Tetragonal SrMgPdSi2 from first principles

SrMgPdSi2 was built from SrMgAuSi2 (I-4m2) by replacing Au by Pd.

The geometry is from r2SCAN (500 eV cutoff) under symmetry constraints. Values from the hybrid HSE06 follow a separate relaxation.

Computing times, on virtual CPUs of a shared AMD EPYC server
Method | k-points | One run
r2SCAN | 10×10×10 | 62 s on 1 CPU
r2SCAN+D3(BJ)-ATM | 10×10×10 | 90 s on 1 CPU
HSE06 | 8×8×8 | 49 s on 4 CPUs
HISS+SOC | 8×8×8 | 2.3 min on 16 CPUs
One run is the wall time to compute the 5-atom cell from scratch, at fixed geometry with those k-points, plus any analysis of its bands, orbitals and charges, which differs between methods.

The plasma energy is the unscreened one, from the bands' slopes on the Fermi surface, which was sampled on a fine grid of its own, and not on the k-mesh. It is not the plasmon's energy, which is shifted by transitions between bands. Among metals that have been measured, Drude fits to optical data mostly come within 10% of such values for simple and noble metals. They are up to about 40% lower for transition metals and their compounds, and lower still for strongly correlated ones. The mean over directions is a root mean square. The resistivity is only the part that phonons cause in a perfect, ordered crystal, by the Boltzmann equation with harmonic phonons and no thermal expansion. In tests, half of 74 compounds measured 1.1 to 2 times r2SCAN's value, or 1.2 to 2.1 times PBEsol's, in part from their defects. A quarter measured more, carbides often several times as much, and a few about a third less than was computed. The mean over directions is the inverse of the mean conductivity, and is near a polycrystal's value. HSE06 tends to make a metal's bands too wide and its moments too large, so a GGA is often nearer to measurement.

The crystal is tetragonal (I-4m2). Its primitive cell in JSON:
{"lattice_angstrom": [[0.0, -4.2686, 0.0], [-4.2686, 0.0, 0.0], [2.1343, -2.1343, -5.4264]], "species": ["Mg", "Si", "Si", "Sr", "Pd"], "fractional": [[0.25, 0.25, 0.5], [0.3905, 0.6095, 0.2191], [0.6095, 0.3905, 0.7809], [0.0, 0.0, 0.0], [0.75, 0.75, 0.5]]}

Property | Method and value
Formation energy (eV/atom) | r2SCAN gives −0.582, HSE06 gives −0.586
Volume per atom (Å³) | r2SCAN gives 19.77, HSE06 gives 19.74
Resistivity from phonons at 300 K (mean over directions), in μΩ cm | r2SCAN gives 16.2
Drude plasma energy (mean over directions), in eV | r2SCAN gives 4.40

It has no band gap in r2SCAN. It has none in HSE06 or HISS+SOC either.

At 0 K, r2SCAN finds no imaginary vibration in a supercell of 135 atoms.